Relaxed structures: Hf3Au2CuAl3

Films of Hf3Au2CuAl3 with (10-10) faces were cut to different thicknesses. Each has the bulk's composition, and bare surfaces. Indices refer to the conventional cell of the ordered crystal (P-62m). The in-plane lattice was held at the bulk's, and all atoms relaxed.

Hf3Au2CuAl3 (P-62m), relaxed in PBEsol:
{"group": "P-62m", "cell": {"a": 6.722, "c": 3.973}, "sites": [["Al", "3g", 0, 0.2402, 0.5], ["Au", "2d", "1/3", "2/3", 0.5], ["Cu", "1a", 0, 0, 0], ["Hf", "3f", 0, 0.5928, 0]]}

The (10-10) surface of Hf3Au2CuAl3 (P-62m), 5.8 Å film, relaxed in r2SCAN:
9
Lattice="6.7359 0 0 0 4.0104 0 0 0 17.741" pbc="T T F"
Hf 1.966 0 6.762
Au 6.718 2.005 6.974
Al 4.157 2.005 7.363
Cu 3.461 0 8.871
Hf 6.074 0 8.871
Al 1.829 2.005 8.871
Al 4.157 2.005 10.378
Au 6.718 2.005 10.767
Hf 1.966 0 10.979

The (10-10) surface of Hf3Au2CuAl3 (P-62m), 5.8 Å film, relaxed in PBEsol:
9
Lattice="6.7215 0 0 0 3.9736 0 0 0 17.741" pbc="T T F"
Hf 1.957 0 6.779
Au 6.698 1.987 6.963
Al 4.15 1.987 7.348
Cu 3.465 0 8.871
Hf 6.075 0 8.871
Al 1.818 1.987 8.871
Al 4.15 1.987 10.393
Au 6.698 1.987 10.778
Hf 1.957 0 10.962

The (10-10) surface of Hf3Au2CuAl3 (P-62m), 11.6 Å film, relaxed in r2SCAN:
18
Lattice="6.7359 0 0 0 4.0104 0 0 0 23.5628" pbc="T T F"
Hf 1.97 0 6.758
Au 6.698 2.005 6.905
Al 4.118 2.005 7.419
Hf 6.115 0 8.806
Al 1.782 2.005 8.908
Cu 3.421 0 8.976
Al 4.205 2.005 10.296
Au 0.012 2.005 10.773
Hf 1.992 0 11.297
Hf 5.36 0 12.266
Au 3.38 2.005 12.789
Al 0.837 2.005 13.267
Cu 0.053 0 14.587
Al 5.15 2.005 14.655
Hf 2.747 0 14.757
Al 0.75 2.005 16.144
Au 3.33 2.005 16.658
Hf 5.338 0 16.804

The (10-10) surface of Hf3Au2CuAl3 (P-62m), 11.6 Å film, relaxed in PBEsol:
18
Lattice="6.7215 0 0 0 3.9736 0 0 0 23.5628" pbc="T T F"
Hf 1.958 0 6.785
Au 6.679 1.987 6.914
Al 4.112 1.987 7.416
Hf 6.098 0 8.811
Al 1.771 1.987 8.92
Cu 3.417 0 8.979
Al 4.202 1.987 10.305
Au 0.011 1.987 10.78
Hf 1.998 0 11.284
Hf 5.359 0 12.279
Au 3.372 1.987 12.783
Al 0.841 1.987 13.257
Cu 0.056 0 14.583
Al 5.132 1.987 14.643
Hf 2.737 0 14.752
Al 0.751 1.987 16.147
Au 3.318 1.987 16.648
Hf 5.319 0 16.778

The (10-10) surface of Hf3Au2CuAl3 (P-62m), 17.5 Å film, relaxed in r2SCAN:
27
Lattice="6.7359 0 0 0 4.0104 0 0 0 29.3845" pbc="T T F"
Hf 1.98 0 6.738
Au 6.712 2.005 6.895
Al 4.131 2.005 7.398
Hf 6.123 0 8.798
Al 1.784 2.005 8.89
Cu 3.428 0 8.956
Al 4.215 2.005 10.273
Au 0.022 2.005 10.783
Hf 1.995 0 11.249
Hf 5.343 0 12.26
Au 3.348 2.005 12.758
Al 0.782 2.005 13.29
Hf 2.746 0 14.692
Cu 6.717 0 14.692
Al 5.114 2.005 14.692
Al 0.782 2.005 16.094
Au 3.348 2.005 16.627
Hf 5.343 0 17.125
Hf 1.995 0 18.135
Au 0.022 2.005 18.601
Al 4.215 2.005 19.111
Cu 3.428 0 20.429
Al 1.784 2.005 20.495
Hf 6.123 0 20.586
Al 4.131 2.005 21.987
Au 6.712 2.005 22.489
Hf 1.98 0 22.647

The (10-10) surface of Hf3Au2CuAl3 (P-62m), 17.5 Å film, relaxed in PBEsol:
27
Lattice="6.7215 0 0 0 3.9736 0 0 0 29.3845" pbc="T T F"
Hf 1.969 0 6.77
Au 6.691 1.987 6.911
Al 4.124 1.987 7.402
Hf 6.105 0 8.808
Al 1.773 1.987 8.907
Cu 3.424 0 8.966
Al 4.212 1.987 10.29
Au 0.022 1.987 10.795
Hf 1.999 0 11.247
Hf 5.342 0 12.279
Au 3.342 1.987 12.762
Al 0.785 1.987 13.29
Hf 2.727 0 14.692
Cu 6.704 0 14.692
Al 5.097 1.987 14.692
Al 0.785 1.987 16.095
Au 3.342 1.987 16.623
Hf 5.342 0 17.106
Hf 1.999 0 18.137
Au 0.022 1.987 18.589
Al 4.212 1.987 19.095
Cu 3.424 0 20.418
Al 1.773 1.987 20.477
Hf 6.105 0 20.576
Al 4.124 1.987 21.982
Au 6.691 1.987 22.474
Hf 1.969 0 22.614
